Relaxed structures from a DFT study of 2H-WS2 (P63/mmc) with N on 2.08% of the S sites (7.7×10²⁰ cm⁻³); bulk layered crystal, periodic array of neutral dopants, at the undoped r2SCAN+rVV10 lattice

They can include metastable forms, forms that only their symmetry keeps from distorting, and reference structures, such as a clean host or a free molecule. Many lattices were held, and may come from another functional.

A doped cell (1 N, 47 S and 24 W atoms, net moment 0.1 μB), relaxed in r2SCAN+rVV10 on the undoped crystal's lattice:
72
Lattice="0 -10.9829 0 -9.5115 -5.4914 0 0 0 -12.4942" pbc="T T T"
S -6.342 -12.817 -10.924
S -7.923 -10.073 -10.923
S -4.756 -10.071 -10.924
S -1.586 -10.072 -10.924
S -6.341 -7.326 -10.924
S -3.17 -7.326 -10.924
S 0 -7.326 -10.924
S -7.926 -4.58 -10.924
S -4.756 -4.58 -10.924
S -1.589 -4.582 -10.923
S -3.171 -1.834 -10.924
S -0.001 -1.831 -10.923
W -7.927 -11.902 -9.356
W -4.756 -11.902 -9.357
W -6.342 -9.156 -9.356
W -3.171 -9.156 -9.357
W -0.001 -9.156 -9.357
W -7.927 -6.411 -9.356
W -4.756 -6.41 -9.357
W -1.585 -6.41 -9.356
W -6.341 -3.665 -9.357
W -3.171 -3.665 -9.356
W 0 -3.665 -9.363
W -1.586 -0.92 -9.356
S -6.342 -12.817 -7.792
S -7.931 -10.069 -7.792
S -4.757 -10.071 -7.792
S -1.586 -10.072 -7.792
S -6.342 -7.326 -7.792
S -3.17 -7.326 -7.792
S -0.001 -7.325 -7.792
S -7.927 -4.581 -7.792
S -4.756 -4.58 -7.792
S -1.581 -4.578 -7.792
S -3.171 -1.835 -7.792
S -0.001 -1.84 -7.792
S -9.507 -14.643 -4.703
S -4.752 -11.896 -4.703
S -7.945 -11.849 -4.688
S -6.389 -9.154 -4.688
S -3.166 -9.151 -4.706
S -7.951 -6.448 -4.688
S -4.75 -6.404 -4.703
S -1.558 -6.358 -4.688
S -6.336 -3.659 -4.706
S -3.113 -3.663 -4.688
S -1.551 -0.957 -4.688
N -9.507 -9.15 -4.13
W -9.507 -12.811 -3.135
W -6.34 -12.806 -3.143
W -4.758 -10.066 -3.143
W -1.578 -10.072 -3.143
W -8.003 -10.018 -3.1
W -9.507 -7.414 -3.1
W -6.337 -7.32 -3.135
W -3.162 -7.314 -3.143
W -7.925 -4.58 -3.143
W -4.744 -4.575 -3.143
W -1.499 -4.528 -3.1
W -3.165 -1.829 -3.135
S -9.507 -14.646 -1.579
S -7.92 -11.891 -1.574
S -4.754 -11.895 -1.579
S -6.34 -9.154 -1.573
S -3.166 -9.151 -1.586
S -7.927 -6.407 -1.573
S -4.748 -6.403 -1.579
S -1.582 -6.4 -1.573
S -6.336 -3.659 -1.587
S -3.162 -3.663 -1.573
S -1.576 -0.915 -1.574
S -9.507 -9.151 -1.401
